Relaxed structures: InGaZnO4

In InGaZnO4, one In atom in 4 was replaced by W, Pt or Au. All runs used one cell of 28 atoms, in which the atoms and the lattice relaxed.

W substituting for In in InGaZnO4 (R3m), 1 in 4, spin-polarized, relaxed in r2SCAN:
{"group": "R3m", "cell": {"a": 6.632, "c": 25.604}, "sites": [["Ga", "3a", 0, 0, 0.5681], ["Ga", "9b", 0.0008, 0.5004, 0.5688], ["In", "9b", 0.0005, 0.5003, 0.785], ["O", "3a", 0, 0, 0.0771], ["O", "3a", 0, 0, 0.4926], ["O", "3a", 0, 0, 0.6441], ["O", "3a", 0, 0, 0.9053], ["O", "9b", 0.0022, 0.5011, 0.9011], ["O", "9b", 0.0121, 0.506, 0.4918], ["O", "9b", 0.1681, 0.3363, 0.9791], ["O", "9b", 0.1706, 0.3413, 0.4114], ["W", "3a", 0, 0, 0.784], ["Zn", "3a", 0, 0, 0], ["Zn", "9b", 0.1676, 0.3352, 0.3343]]}

W substituting for In in InGaZnO4 (R3m), 1 in 4, spin-polarized, relaxed in PBEsol:
{"group": "R3m", "cell": {"a": 6.649, "c": 25.661}, "sites": [["Ga", "3a", 0, 0, 0.4326], ["Ga", "9b", 0.1673, 0.3346, 0.7638], ["In", "9b", 0.1673, 0.3346, 0.5483], ["O", "3a", 0, 0, 0.0926], ["O", "3a", 0, 0, 0.3566], ["O", "3a", 0, 0, 0.5087], ["O", "3a", 0, 0, 0.9225], ["O", "9b", 0.005, 0.5025, 0.3532], ["O", "9b", 0.0224, 0.5112, 0.9219], ["O", "9b", 0.1685, 0.337, 0.4337], ["O", "9b", 0.1793, 0.3586, 0.8418], ["W", "3a", 0, 0, 0.2159], ["Zn", "3a", 0, 0, 0], ["Zn", "9b", 0.0035, 0.5018, 0.9992]]}

W substituting for In in InGaZnO4 (R3m), 1 in 4, spin-polarized, relaxed in r2SCAN+rVV10:
{"group": "R3m", "cell": {"a": 6.614, "c": 25.531}, "sites": [["Ga", "3a", 0, 0, 0.5681], ["Ga", "9b", 0.0008, 0.5004, 0.5688], ["In", "9b", 0.0005, 0.5003, 0.785], ["O", "3a", 0, 0, 0.077], ["O", "3a", 0, 0, 0.4926], ["O", "3a", 0, 0, 0.6442], ["O", "3a", 0, 0, 0.9054], ["O", "9b", 0.0022, 0.5011, 0.9011], ["O", "9b", 0.0122, 0.5061, 0.4918], ["O", "9b", 0.1682, 0.3363, 0.9792], ["O", "9b", 0.1706, 0.3412, 0.4113], ["W", "3a", 0, 0, 0.7839], ["Zn", "3a", 0, 0, 0], ["Zn", "9b", 0.1676, 0.3352, 0.3343]]}

Pt substituting for In in InGaZnO4 (R3m), 1 in 4, spin-polarized, relaxed in r2SCAN:
{"group": "R3m", "cell": {"a": 6.604, "c": 25.743}, "sites": [["Ga", "3a", 0, 0, 0.432], ["Ga", "9b", 0.1673, 0.3347, 0.7644], ["In", "9b", 0.1669, 0.3338, 0.5484], ["O", "3a", 0, 0, 0.0949], ["O", "3a", 0, 0, 0.356], ["O", "3a", 0, 0, 0.5074], ["O", "3a", 0, 0, 0.9231], ["O", "9b", 0.0025, 0.5013, 0.3544], ["O", "9b", 0.0068, 0.5034, 0.9223], ["O", "9b", 0.1676, 0.3352, 0.4322], ["O", "9b", 0.1712, 0.3424, 0.8413], ["Pt", "3a", 0, 0, 0.2156], ["Zn", "3a", 0, 0, 0.9997], ["Zn", "9b", 0.0024, 0.5012, 0.9989]]}

Pt substituting for In in InGaZnO4 (R3m), 1 in 4, spin-polarized, relaxed in PBEsol (doubtful):
{"group": "R3m", "cell": {"a": 6.617, "c": 25.702}, "sites": [["Ga", "3a", 0, 0, 0.5675], ["Ga", "9b", 0.0016, 0.5008, 0.5693], ["In", "9b", 0.0008, 0.5004, 0.7848], ["O", "3a", 0, 0, 0.0772], ["O", "3a", 0, 0, 0.4917], ["O", "3a", 0, 0, 0.6436], ["O", "3a", 0, 0, 0.9064], ["O", "9b", 0.0029, 0.5015, 0.9], ["O", "9b", 0.0181, 0.509, 0.4913], ["O", "9b", 0.1687, 0.3374, 0.9797], ["O", "9b", 0.1749, 0.3497, 0.4117], ["Pt", "3a", 0, 0, 0.7846], ["Zn", "3a", 0, 0, 0.0002], ["Zn", "9b", 0.1684, 0.3368, 0.3346]]}

Pt substituting for In in InGaZnO4 (R3m), 1 in 4, spin-polarized, relaxed in r2SCAN+rVV10:
{"group": "R3m", "cell": {"a": 6.586, "c": 25.667}, "sites": [["Ga", "3a", 0, 0, 0.432], ["Ga", "9b", 0.1673, 0.3347, 0.7644], ["In", "9b", 0.1669, 0.3338, 0.5485], ["O", "3a", 0, 0, 0.0949], ["O", "3a", 0, 0, 0.3559], ["O", "3a", 0, 0, 0.5074], ["O", "3a", 0, 0, 0.9231], ["O", "9b", 0.0026, 0.5013, 0.3543], ["O", "9b", 0.007, 0.5035, 0.9223], ["O", "9b", 0.1676, 0.3351, 0.4322], ["O", "9b", 0.1712, 0.3425, 0.8413], ["Pt", "3a", 0, 0, 0.2156], ["Zn", "3a", 0, 0, 0.9997], ["Zn", "9b", 0.0023, 0.5012, 0.9989]]}

Au substituting for In in InGaZnO4 (R3m), 1 in 4, spin-polarized, relaxed in r2SCAN:
{"group": "R3m", "cell": {"a": 6.626, "c": 25.791}, "sites": [["Au", "3a", 0, 0, 0.7841], ["Ga", "3a", 0, 0, 0.5684], ["Ga", "9b", 0.0009, 0.5004, 0.569], ["In", "9b", 0.0002, 0.5001, 0.7848], ["O", "3a", 0, 0, 0.0768], ["O", "3a", 0, 0, 0.4932], ["O", "3a", 0, 0, 0.6448], ["O", "3a", 0, 0, 0.9035], ["O", "9b", 0.0004, 0.5002, 0.9027], ["O", "9b", 0.0067, 0.5033, 0.0764], ["O", "9b", 0.1668, 0.3336, 0.9786], ["O", "9b", 0.1688, 0.3376, 0.8265], ["Zn", "3a", 0, 0, 0.0005], ["Zn", "9b", 0.1672, 0.3344, 0.3335]]}

Au substituting for In in InGaZnO4 (R3m), 1 in 4, spin-polarized, relaxed in PBEsol:
{"group": "R3m", "cell": {"a": 6.635, "c": 25.751}, "sites": [["Au", "3a", 0, 0, 0.7841], ["Ga", "3a", 0, 0, 0.5684], ["Ga", "9b", 0.0008, 0.5004, 0.569], ["In", "9b", 0.0002, 0.5001, 0.7846], ["O", "3a", 0, 0, 0.0766], ["O", "3a", 0, 0, 0.493], ["O", "3a", 0, 0, 0.6449], ["O", "3a", 0, 0, 0.904], ["O", "9b", 0.0006, 0.5003, 0.9027], ["O", "9b", 0.0051, 0.5025, 0.0764], ["O", "9b", 0.167, 0.334, 0.9789], ["O", "9b", 0.1681, 0.3362, 0.8262], ["Zn", "3a", 0, 0, 0.0003], ["Zn", "9b", 0.1673, 0.3345, 0.3335]]}

Au substituting for In in InGaZnO4 (R3m), 1 in 4, spin-polarized, relaxed in r2SCAN+rVV10:
{"group": "R3m", "cell": {"a": 6.608, "c": 25.719}, "sites": [["Au", "3a", 0, 0, 0.2159], ["Ga", "3a", 0, 0, 0.4316], ["Ga", "9b", 0.1671, 0.3342, 0.7644], ["In", "9b", 0.1668, 0.3335, 0.5486], ["O", "3a", 0, 0, 0.0965], ["O", "3a", 0, 0, 0.3552], ["O", "3a", 0, 0, 0.5068], ["O", "3a", 0, 0, 0.9233], ["O", "9b", 0.0003, 0.5002, 0.3547], ["O", "9b", 0.004, 0.502, 0.5069], ["O", "9b", 0.1669, 0.3338, 0.4306], ["O", "9b", 0.1699, 0.3399, 0.257], ["Zn", "3a", 0, 0, 0.9995], ["Zn", "9b", 0.0011, 0.5006, 0.9998]]}
